Rh2AgGe (Fm-3m)

Rh2AgGe was derived from Rh2CuGe (Fm-3m) by replacing Cu by Ag.

How was it computed?
Our DFT code relaxed the cell in r2SCAN, with our DFT code's soft PAW datasets, plane waves to 500 eV, Gaussian smearing of 0.1 eV. A copy was also relaxed with the hybrid HSE06 (our DFT code), PBEsol (GPAW) and PBEsol+SOC (our DFT code).

Computing times, on virtual CPUs of a shared AMD EPYC server
Method | k-points | One run
r2SCAN (our DFT code) | 10×10×10 | 21 s on 1 CPU
PBEsol (GPAW) | 10×10×10 | not given
PBEsol+SOC (our DFT code) | 10×10×10 | 17 s on 1 CPU
rSCAN (VASP) | 10×10×10 | not given
HSE06 (our DFT code) | 8×8×8 | 21 s on 4 CPUs
RPA@r2SCAN (VASP) | n/a | not given
One run is the wall time to compute the 4-atom cell from scratch, at fixed geometry with those k-points, plus any analysis of its bands, orbitals and charges, which differs between methods. The RPA's time for a cell covers about twenty starts of its program, on the primitive cell and several k-meshes, which count as one run.

The Fermi velocity is from interpolated bands, which at times puts it 10 to 20% too low. HSE06 tends to make a metal's bands too wide and its moments too large, so a GGA is often nearer to measurement. The density of states is a broadened average over interpolated bands, and can be 20% or more from the value at the Fermi level itself.

Where are the atoms?
The crystal is cubic (Fm-3m). Its primitive cell in extended XYZ format, in Å:
4
Lattice="0 3.0724 3.0724 3.0724 0 3.0724 3.0724 3.0724 0" pbc="T T T"
Ag 0 0 0
Ge 3.072 3.072 3.072
Rh 1.536 1.536 1.536
Rh 4.609 4.609 4.609

What does the calculation predict?
Property | r2SCAN | HSE06 | PBEsol | PBEsol+SOC
Formation energy (eV/atom) | −0.151 | −0.279 | −0.177 | −0.174
Volume per atom (Å³) | 14.50 | 14.37 | 14.37 | 14.27
Bulk modulus (GPa) | 199 | 203 | 207 | 209
Density of states at E_F (states/eV per atom) | 0.39 | 0.30 | 0.42 | 0.42
Shear modulus (GPa) | 25 | n/a | 24 | 27
Debye temperature from elasticity (K) | 209 | n/a | 205 | 215
Highest phonon at Γ (cm⁻¹) | n/a | 226 | 224 | 225
Mean Fermi velocity (10⁵ m/s) | 5.2 | 6.6 | 4.8 | 4.8

It has no band gap in r2SCAN, and the states at the Fermi level are mainly Rh d. It has none in HSE06 either.

What is known of its stability?
At 0 K, PBEsol finds no imaginary vibration at the zone centre, though the machine-learned potential SevenNet-0 finds almost no stiffness against one strain. The RPA's numerical error is about 5 meV per atom in a crystal with a clear gap and 15 in one without, or at times three times that, so it doesn't resolve smaller differences. In RPA@r2SCAN (VASP), at the r2SCAN geometry, this crystal's formation energy from the elements is −0.164 eV/atom.